Relaxed structures: Th2Pd2In

Films of Th2Pd2In with (100) faces were cut to different thicknesses. Each has the bulk's composition, and bare surfaces. The in-plane lattice was held at the bulk's, and all atoms relaxed.

Th2Pd2In (P4/mbm), relaxed in PBEsol:
{"group": "P4/mbm", "cell": {"a": 7.788, "c": 3.833}, "sites": [["In", "2b", 0, 0, 0.5], ["Pd", "4h", 0.1284, 0.3716, 0.5], ["Th", "4g", 0.175, 0.675, 0]]}

The (100) surface of Th2Pd2In (P4/mbm), 3.9 Å film, relaxed in r2SCAN:
5
Lattice="7.8951 0 0 0 3.8578 0 0 0 15.7367" pbc="T T F"
Th 6.528 0 6.838
Pd 1.139 1.929 6.875
In 3.948 1.929 7.868
Th 1.368 0 8.898
Pd 6.756 1.929 8.862

The (100) surface of Th2Pd2In (P4/mbm), 3.9 Å film, relaxed in PBEsol:
5
Lattice="7.7873 0 0 0 3.8331 0 0 0 15.7367" pbc="T T F"
Th 6.495 0 6.802
Pd 1.16 1.917 6.927
In 3.894 1.917 7.868
Pd 6.627 1.917 8.81
Th 1.292 0 8.935

The (100) surface of Th2Pd2In (P4/mbm), 7.8 Å film, relaxed in r2SCAN:
10
Lattice="7.8951 0 0 0 3.8578 0 0 0 19.6327" pbc="T T F"
Th 6.513 0 6.721
Pd 0.998 1.929 6.931
In 3.952 1.929 7.82
Pd 6.844 1.929 8.848
Th 1.43 0 9.149
Th 5.378 0 10.484
Pd 2.896 1.929 10.785
In 0.004 1.929 11.812
Pd 4.946 1.929 12.702
Th 2.566 0 12.912

The (100) surface of Th2Pd2In (P4/mbm), 7.8 Å film, relaxed in PBEsol:
10
Lattice="7.7873 0 0 0 3.8331 0 0 0 19.6327" pbc="T T F"
Th 6.452 0 6.747
Pd 0.988 1.917 6.965
In 3.89 1.917 7.857
Pd 6.74 1.917 8.856
Th 1.398 0 9.164
Th 5.292 0 10.469
Pd 2.846 1.917 10.777
In 7.783 1.917 11.776
Pd 4.882 1.917 12.668
Th 2.558 0 12.885

The (100) surface of Th2Pd2In (P4/mbm), 11.7 Å film, relaxed in r2SCAN:
15
Lattice="7.8951 0 0 0 3.8578 0 0 0 23.5287" pbc="T T F"
Th 6.546 0 6.694
Pd 1.027 1.929 6.95
In 3.933 1.929 7.746
Pd 6.841 1.929 8.82
Th 1.438 0 9.157
Th 5.331 0 10.402
Pd 2.927 1.929 10.754
In 0 1.929 11.764
Pd 4.969 1.929 12.775
Th 2.564 0 13.127
Th 6.457 0 14.372
Pd 1.054 1.929 14.708
In 3.962 1.929 15.782
Pd 6.868 1.929 16.579
Th 1.349 0 16.835

The (100) surface of Th2Pd2In (P4/mbm), 11.7 Å film, relaxed in PBEsol:
15
Lattice="7.7873 0 0 0 3.8331 0 0 0 23.5287" pbc="T T F"
Th 6.49 0 6.746
Pd 1.014 1.917 7.002
In 3.883 1.917 7.816
Pd 6.742 1.917 8.858
Th 1.412 0 9.194
Th 5.253 0 10.423
Pd 2.886 1.917 10.766
In 0 1.917 11.764
Pd 4.901 1.917 12.763
Th 2.535 0 13.106
Th 6.375 0 14.334
Pd 1.046 1.917 14.671
In 3.904 1.917 15.713
Pd 6.773 1.917 16.527
Th 1.297 0 16.783

The (100) surface of Th2Pd2In (P4/mbm), 15.6 Å film, relaxed in r2SCAN:
20
Lattice="7.8951 0 0 0 3.8578 0 0 0 27.4248" pbc="T T F"
Th 6.544 0 6.663
Pd 1.02 1.929 6.904
In 3.926 1.929 7.727
Pd 6.841 1.929 8.789
Th 1.443 0 9.117
Th 5.317 0 10.379
Pd 2.916 1.929 10.739
In 0.022 1.929 11.707
Pd 4.942 1.929 12.763
Th 2.557 0 13.134
Th 6.505 0 14.29
Pd 0.994 1.929 14.662
In 3.969 1.929 15.718
Pd 6.864 1.929 16.686
Th 1.369 0 17.045
Th 5.39 0 18.308
Pd 2.893 1.929 18.636
In 7.874 1.929 19.697
Pd 4.967 1.929 20.521
Th 2.597 0 20.762

The (100) surface of Th2Pd2In (P4/mbm), 15.6 Å film, relaxed in PBEsol:
20
Lattice="7.7873 0 0 0 3.8331 0 0 0 27.4248" pbc="T T F"
Th 6.487 0 6.742
Pd 1.007 1.917 6.986
In 3.872 1.917 7.82
Pd 6.74 1.917 8.852
Th 1.414 0 9.182
Th 5.236 0 10.424
Pd 2.873 1.917 10.779
In 0.014 1.917 11.735
Pd 4.876 1.917 12.777
Th 2.524 0 13.139
Th 6.417 0 14.286
Pd 0.983 1.917 14.648
In 3.908 1.917 15.69
Pd 6.766 1.917 16.646
Th 1.342 0 17.001
Th 5.308 0 18.243
Pd 2.846 1.917 18.572
In 7.766 1.917 19.604
Pd 4.9 1.917 20.439
Th 2.593 0 20.683
